Crystal record: In2BiS (P4/mmm)

This crystal was built from In2SbSe (P4/mmm) by replacing Sb by Bi, then replacing Se by S.

Structure relaxed by r2SCAN in our DFT code. Relaxed separately: the hybrid HSE06 (our DFT code), PBEsol (our DFT code) and r2SCAN+SOC (our DFT code).

Computing times, on virtual CPUs of a shared AMD EPYC server
Method | k-points | One run
r2SCAN (our DFT code) | 9×9×7 | 36 s on 1 CPU
r2SCAN (VASP) | 9×9×7 | not given
PBEsol (our DFT code) | 9×9×7 | 32 s on 1 CPU
r2SCAN+SOC (our DFT code) | 9×9×7 | 63 s on 1 CPU
HSE06 (our DFT code) | 7×7×6 | 58 s on 2 CPUs
HISS (our DFT code) | 7×7×6 | 54 s on 2 CPUs
RPA@r2SCAN (VASP) | n/a | not given
One run is the wall time to compute the 4-atom cell from scratch, at fixed geometry with those k-points, plus any analysis of its bands, orbitals and charges, which differs between methods. The RPA's time for a cell covers about twenty starts of its program, on the primitive cell and several k-meshes, which count as one run.

A machine-learned potential finds that this structure, once disturbed, distorts and gains at least 47 meV per atom. The formation energy's elemental references include the S8 molecule. The Fermi velocity is from interpolated bands, which at times puts it 10 to 20% too low. HSE06 tends to make a metal's bands too wide and its moments too large, so a GGA is often nearer to measurement. The density of states is a broadened average over interpolated bands, and can be 20% or more from the value at the Fermi level itself.

Formation energy (eV/atom): r2SCAN gives −0.242, HSE06 gives −0.169, PBEsol gives −0.156, r2SCAN+SOC gives −0.232
Volume per atom (Å³): r2SCAN gives 26.77, HSE06 gives 26.61, PBEsol gives 26.11, r2SCAN+SOC gives 26.93
Bulk modulus (GPa): HSE06 gives 56, PBEsol gives 56
Density of states at E_F (states/eV per atom): r2SCAN gives 0.34, HSE06 gives 0.29, PBEsol gives 0.36, r2SCAN+SOC gives 0.35
Shear modulus (GPa): PBEsol gives 25
Debye temperature from elasticity (K): PBEsol gives 204
Highest phonon at Γ (cm⁻¹): HSE06 gives 156, PBEsol gives 162
Mean Fermi velocity (10⁵ m/s): r2SCAN gives 9.5, HSE06 gives 10.9, PBEsol gives 9.2, r2SCAN+SOC gives 8.6

It has no band gap in r2SCAN, and the states at the Fermi level are mainly In s, Bi p and S p. It has none in HSE06 or HISS either. GAM in the program VASP disagrees on the volume per atom, giving 30.41 Å³.

At 0 K, PBEsol finds it unstable, with imaginary vibration at the zone centre (down to 79i cm⁻¹). The RPA's numerical error is about 5 meV per atom in a crystal with a clear gap and 15 in one without, or at times three times that, so it doesn't resolve smaller differences. In RPA@r2SCAN (VASP), at the r2SCAN geometry, this crystal's formation energy from the elements is −0.231 eV/atom.

Tetragonal, P4/mmm (No. 123), with a = 4.245 Å, c = 5.944 Å
S 1c (1/2, 1/2, 0)
In 1a (0, 0, 0), 1d (1/2, 1/2, 1/2)
Bi 1b (0, 0, 1/2)